Relaxed structures: Cr2Al

In Cr2Al, every Cr atom was replaced by Mo or Au. Each began in the structure of Cr2Al, and the atoms and the lattice relaxed within its symmetry.

Mo2Al (I4/mmm), relaxed in PBEsol (Quantum ESPRESSO):
{"group": "I4/mmm", "cell": {"a": 3.205, "c": 8.859}, "sites": [["Al", "2a", 0, 0, 0], ["Mo", "4e", 0, 0, 0.3234]]}

Mo2Al (I4/mmm), held on the lattice of Cr2Al, relaxed in r2SCAN (VASP):
{"group": "I4/mmm", "cell": {"a": 2.92, "c": 8.642}, "sites": [["Al", "2a", 0, 0, 0], ["Mo", "4e", 0, 0, 0.3293]]}

Mo2Al (I4/mmm), held on the lattice of Cr2Al, relaxed in PBEsol (Quantum ESPRESSO):
{"group": "I4/mmm", "cell": {"a": 2.922, "c": 8.567}, "sites": [["Al", "2a", 0, 0, 0], ["Mo", "4e", 0, 0, 0.329]]}
